Relaxed structures: In3As2Sb

A uniaxial stress strained In3As2Sb along [11-20]. Positive strain is tensile. Indices refer to the conventional cell of the ordered crystal (P3m1). On the cubic axes of the simpler crystal in which As and Sb aren't told apart, [11-20] is of the type <110>. The atoms and the rest of the lattice relaxed, so that the only stress is the imposed one.

In3As2Sb (P3m1), -1.5% uniaxial strain along [11-20], relaxed in PBEsol (VASP):
{"group": "Cm", "cell": {"a": 7.689, "b": 4.345, "c": 10.838, "beta": 90.42}, "sites": [["As", "2a", 0.1676, 0.5, 0.6605], ["As", "2a", 0.3347, 0, 0.3401], ["In", "2a", 0.1663, 0.5, 0.4167], ["In", "2a", 0.3314, 0, 0.0976], ["In", "2a", 0.4993, 0.5, 0.7375], ["Sb", "2a", 0.0007, 0, 0.9976]]}

In3As2Sb (P3m1), -1.5% uniaxial strain along [11-20], relaxed in r2SCAN (VASP):
{"group": "Cm", "cell": {"a": 7.719, "b": 4.36, "c": 10.886, "beta": 90.43}, "sites": [["As", "2a", 0.1676, 0.5, 0.6603], ["As", "2a", 0.3347, 0, 0.3401], ["In", "2a", 0.1663, 0.5, 0.4168], ["In", "2a", 0.3314, 0, 0.0978], ["In", "2a", 0.4993, 0.5, 0.7374], ["Sb", "2a", 0.0008, 0, 0.9977]]}

In3As2Sb (P3m1), -0.75% uniaxial strain along [11-20], relaxed in PBEsol (VASP):
{"group": "Cm", "cell": {"a": 7.669, "b": 4.378, "c": 10.822, "beta": 90.22}, "sites": [["As", "2a", 0.1671, 0.5, 0.6607], ["As", "2a", 0.3342, 0, 0.3403], ["In", "2a", 0.1665, 0.5, 0.4164], ["In", "2a", 0.3321, 0, 0.0974], ["In", "2a", 0.4996, 0.5, 0.7373], ["Sb", "2a", 0.0005, 0, 0.9978]]}

In3As2Sb (P3m1), -0.75% uniaxial strain along [11-20], relaxed in r2SCAN (VASP):
{"group": "Cm", "cell": {"a": 7.699, "b": 4.393, "c": 10.871, "beta": 90.23}, "sites": [["As", "2a", 0.1672, 0.5, 0.6605], ["As", "2a", 0.3341, 0, 0.3402], ["In", "2a", 0.1665, 0.5, 0.4166], ["In", "2a", 0.3321, 0, 0.0975], ["In", "2a", 0.4997, 0.5, 0.7372], ["Sb", "2a", 0.0005, 0, 0.998]]}

In3As2Sb (P3m1), +0.75% uniaxial strain along [11-20], relaxed in PBEsol (VASP):
{"group": "Cm", "cell": {"a": 7.611, "b": 4.444, "c": 10.797, "beta": 90.23}, "sites": [["As", "2a", 0.1674, 0.5, 0.3406], ["As", "2a", 0.3338, 0, 0.661], ["In", "2a", 0.1654, 0.5, 0.097], ["In", "2a", 0.3332, 0, 0.4161], ["In", "2a", 0.4996, 0.5, 0.737], ["Sb", "2a", 0.0005, 0, 0.9982]]}

In3As2Sb (P3m1), +0.75% uniaxial strain along [11-20], relaxed in r2SCAN (VASP):
{"group": "Cm", "cell": {"a": 7.645, "b": 4.459, "c": 10.846, "beta": 90.21}, "sites": [["As", "2a", 0.1674, 0.5, 0.3405], ["As", "2a", 0.3338, 0, 0.6608], ["In", "2a", 0.1656, 0.5, 0.0971], ["In", "2a", 0.3332, 0, 0.4163], ["In", "2a", 0.4997, 0.5, 0.7369], ["Sb", "2a", 0.0004, 0, 0.9984]]}

In3As2Sb (P3m1), +1.5% uniaxial strain along [11-20], relaxed in PBEsol (VASP):
{"group": "Cm", "cell": {"a": 7.59, "b": 4.477, "c": 10.782, "beta": 90.45}, "sites": [["As", "2a", 0.168, 0.5, 0.3408], ["As", "2a", 0.3342, 0, 0.6612], ["In", "2a", 0.1648, 0.5, 0.0968], ["In", "2a", 0.3329, 0, 0.4159], ["In", "2a", 0.4993, 0.5, 0.7368], ["Sb", "2a", 0.0008, 0, 0.9985]]}

In3As2Sb (P3m1), +1.5% uniaxial strain along [11-20], relaxed in r2SCAN (VASP):
{"group": "Cm", "cell": {"a": 7.622, "b": 4.492, "c": 10.831, "beta": 90.43}, "sites": [["As", "2a", 0.1679, 0.5, 0.3407], ["As", "2a", 0.3342, 0, 0.661], ["In", "2a", 0.1648, 0.5, 0.0969], ["In", "2a", 0.333, 0, 0.4161], ["In", "2a", 0.4994, 0.5, 0.7368], ["Sb", "2a", 0.0007, 0, 0.9986]]}

In3As2Sb (P3m1), +1.5% uniaxial strain along [11-20], other dimensions held, relaxed in PBEsol (VASP):
{"group": "Cm", "cell": {"a": 7.64, "b": 4.477, "c": 10.81, "beta": 90.0}, "sites": [["As", "2a", 0.1677, 0.5, 0.6593], ["As", "2a", 0.3339, 0, 0.3388], ["In", "2a", 0.1652, 0.5, 0.9033], ["In", "2a", 0.3329, 0, 0.5841], ["In", "2a", 0.4992, 0.5, 0.2631], ["Sb", "2a", 0.0011, 0, 0.0013]]}

In3As2Sb (P3m1), +1.5% uniaxial strain along [11-20], other dimensions held, relaxed in r2SCAN (VASP):
{"group": "Cm", "cell": {"a": 7.666, "b": 4.492, "c": 10.867, "beta": 90.0}, "sites": [["As", "2a", 0.1677, 0.5, 0.6595], ["As", "2a", 0.3339, 0, 0.3391], ["In", "2a", 0.1652, 0.5, 0.9031], ["In", "2a", 0.3329, 0, 0.5839], ["In", "2a", 0.4992, 0.5, 0.2631], ["Sb", "2a", 0.0011, 0, 0.0013]]}
